Bi5SbSe4Te5 (P3m1)

The starting structure is that of Bi2Te3 (R-3m), with 4/9 of the Te replaced by Se and 1/6 of the Bi replaced by Sb in one ordered arrangement.

Method
r2SCAN+D3(BJ): meta-GGA DFT (VASP), gave the structure
PBE+D3(BJ): plane-wave DFT (VASP), relaxed for itself
MACE-MPA-0+D3(BJ): machine-learned potential, relaxed for itself

Computing times, on virtual CPUs of a shared server
Method | k-points | One run
r2SCAN+D3(BJ) (VASP) | 7×7×1 | not given
r2SCAN+D3(BJ) (GPAW) | 7×7×1 | 5.9 min on 8 CPUs
PBE+D3(BJ) (VASP) | 7×7×1 | not given
r2SCAN+rVV10 (VASP) | 7×7×1 | not given
MACE-MPA-0+D3(BJ) | n/a | under 1 s on 1 CPU
One run is the wall time to compute the 15-atom cell from scratch, at fixed geometry with those k-points, plus any analysis of its bands, orbitals and charges, which differs between methods.

Structure
The crystal is trigonal (P3m1). Its primitive cell in extended XYZ format, in Å:
15
Lattice="4.2657 0 0 -2.1329 3.6942 0 0 0 30.2662" pbc="T T T"
Se 2.133 1.231 10.284
Se 2.133 1.231 16.328
Se 0 2.463 13.654
Se 0 2.463 26.631
Sb 0 2.463 8.542
Te 0 0 23.781
Te 0 0 30.204
Te 0 0 6.831
Te 2.133 1.231 3.824
Te 0 2.463 19.899
Bi 0 0 17.807
Bi 0 0 12.172
Bi 2.133 1.231 28.116
Bi 2.133 1.231 22.008
Bi 0 2.463 2.048

Sb has 3 Se at 3.02 and 3 Te at 3.00 Å.

Stability
At 0 K, MACE-MPA-0+D3(BJ) finds no imaginary vibration in a supercell of 60 atoms.

Properties
Property | r2SCAN+D3(BJ) | PBE+D3(BJ) | MACE-MPA-0+D3(BJ)
Formation energy (eV/atom) | −0.305 | −0.276 | −0.308
Bulk modulus (GPa) | n/a | 39 | 37
Shear modulus (GPa) | n/a | 24 | 17